Relaxed structures: MoGeSi

Biaxial strain was applied to MoGeSi in the (001) plane. Positive strain is tensile. The atoms and the rest of the lattice relaxed, so that the only stress is the imposed one.

MoGeSi (P4/mmm), -0.75% biaxial strain in the (001) plane, relaxed in PBEsol (Quantum ESPRESSO):
{"group": "P4/mmm", "cell": {"a": 3.218, "c": 8.026}, "sites": [["Ge", "2h", 0.5, 0.5, 0.1671], ["Mo", "1a", 0, 0, 0], ["Mo", "1d", 0.5, 0.5, 0.5], ["Si", "2g", 0, 0, 0.3404]]}

MoGeSi (P4/mmm), +0.75% biaxial strain in the (001) plane, relaxed in PBEsol (Quantum ESPRESSO):
{"group": "P4/mmm", "cell": {"a": 3.267, "c": 7.975}, "sites": [["Ge", "2h", 0.5, 0.5, 0.1667], ["Mo", "1a", 0, 0, 0], ["Mo", "1d", 0.5, 0.5, 0.5], ["Si", "2g", 0, 0, 0.3402]]}

MoGeSi (P4/mmm), +1.5% biaxial strain in the (001) plane, relaxed in PBEsol (Quantum ESPRESSO):
{"group": "P4/mmm", "cell": {"a": 3.291, "c": 7.953}, "sites": [["Ge", "2h", 0.5, 0.5, 0.1666], ["Mo", "1a", 0, 0, 0], ["Mo", "1d", 0.5, 0.5, 0.5], ["Si", "2g", 0, 0, 0.3401]]}

MoGeSi (P4/mmm), +1.5% biaxial strain in the (001) plane, other dimensions held, relaxed in PBEsol (Quantum ESPRESSO):
{"group": "P4/mmm", "cell": {"a": 3.291, "c": 8.0}, "sites": [["Ge", "2h", 0.5, 0.5, 0.1665], ["Mo", "1a", 0, 0, 0], ["Mo", "1d", 0.5, 0.5, 0.5], ["Si", "2g", 0, 0, 0.3404]]}
